Computed properties of LiInTe2 (Imma)

LiInTe2 was built from CuSbSe2 (R-3m; itself made from SnSe by substitution) by replacing Se by Te, then replacing Sb by In, then replacing Cu by Li, then rearranging the Li and In atoms into a pattern of space group Imma.

Method
We optimised the atoms and lattice with plane-wave PBEsol, keeping the symmetry. We then ran r2SCAN on the result. For comparison we relaxed it with the machine-learned potential MACE-MPA-0.

Computing times, on virtual CPUs of a shared Intel Xeon (Granite Rapids) server
Method | k-points | One run
PBEsol | 5×5×5 | 3.4 min on 1 CPU
r2SCAN | 5×5×5 | 2.5 min on 4 CPUs
MACE-MPA-0 | n/a | under 1 s on 1 CPU
One run is the wall time to compute the 16-atom cell from scratch, at fixed geometry with those k-points, plus any analysis of its bands, orbitals and charges, which differs between methods.

A machine-learned potential finds that this structure, once disturbed, distorts and gains at least 11 meV per atom. The density of states is a broadened average over interpolated bands, and can be 20% or more from the value at the Fermi level itself. The orbitals' densities at the program's own Fermi level add up to more than the PBEsol density of states. Two such values in three are over 10% too low, and some by half.

Structure
The crystal is orthorhombic (Imma). Its primitive cell in POSCAR format:
LiInTe2
1.0
4.2515 7.2469 0.0298
-4.1502 7.2436 -0.0384
-4.2901 -2.4216 6.8483
Li In Te
4 4 8
Direct
0 0 0
0 0.5 0
0.5 0 0
0.5 0.5 0.5
0.5 0.5 0
0.5 0 0.5
0 0.5 0.5
0 0 0.5
0 0.75 0.2628
0 0.25 0.2373
0.4921 0.754 0.246
0.4921 0.254 0.246
0.5079 0.746 0.754
0.5079 0.246 0.754
0 0.75 0.7627
0 0.25 0.7372

Properties
Method | Formation energy (eV/atom) | Volume per atom (Å³) | Bulk modulus (GPa) | Density of states within 0.4 eV of E_F (states/eV per atom)
PBEsol | −0.496 | 26.18 | 40 | 0.34
MACE-MPA-0 | −0.520 | 27.97 | 29 | n/a
r2SCAN | n/a | n/a | n/a | 0.29

It has no band gap in PBEsol, and the states at the Fermi level are mainly Te p.

Experiment
A sample of this composition has been made, with a cell that fits I-42d (quoted by Reshak et al., 2016).

Stability
At 0 K, MACE-MPA-0 finds a vibration that is very soft or unstable. In PBEsol another ordering, of space group R-3m, lies 19 meV/atom lower.